Crystal record: NbSnS3Se (Cm)

The starting structure is that of SnS2 (P-3m1), with 1/2 of the Sn replaced by Nb and 1/4 of the S replaced by Se in one ordered arrangement.

How was it computed?
We optimised the atoms and lattice with plane-wave r2SCAN+D3(BJ) in our DFT code, keeping the symmetry. For comparison we relaxed it with rVV10 (our DFT code).

Computing times, on virtual CPUs of a shared Intel Xeon (Granite Rapids) server
Method | k-points | One run
r2SCAN+D3(BJ) (our DFT code) | 9×9×9 | 2.2 min on 16 CPUs
r2SCAN+D3(BJ) (VASP) | 9×9×9 | not given
rVV10 (our DFT code) | 9×9×9 | 1.8 min on 12 CPUs
r2SCAN+SOC (our DFT code) | 9×9×9 | 14 min on 12 CPUs
One run is the wall time to compute the 12-atom cell from scratch, at fixed geometry with those k-points, plus any analysis of its bands, orbitals and charges, which differs between methods.

The formation energy's elemental references include the S8 molecule. The density of states is a broadened average over interpolated bands, and can be 20% or more from the value at the Fermi level itself.

What does the calculation predict?
Method | Formation energy (eV/atom) | Volume per atom (Å³) | Density of states within 0.4 eV of E_F (states/eV per atom)
r2SCAN+D3(BJ) | −0.813 | 23.06 | 0.24
rVV10 | −0.728 | 23.91 | n/a

It has no band gap in r2SCAN+D3(BJ).

Where are the atoms?
data_NbSnS3Se
_symmetry_space_group_name_H-M 'Cm'
_symmetry_Int_Tables_number 8
_cell_length_a 13.413
_cell_length_b 3.596
_cell_length_c 13.135
_cell_angle_alpha 90
_cell_angle_beta 119.1
_cell_angle_gamma 90
loop_
_atom_site_label
_atom_site_fract_x
_atom_site_fract_y
_atom_site_fract_z
S1 0.1095 0 0.876
S2 0.3712 0 0.8381
S3 0.1273 0 0.3956
S4 0.8735 0 0.6023
S5 0.629 0 0.1624
S6 0.3852 0 0.3528
Se1 0.8756 0 0.1168
Se2 0.6278 0 0.654
Nb1 0.4807 0 0.7461
Nb2 0.5211 0 0.2569
Sn1 0.0009 0 0.0005
Sn2 0.9982 0 0.4985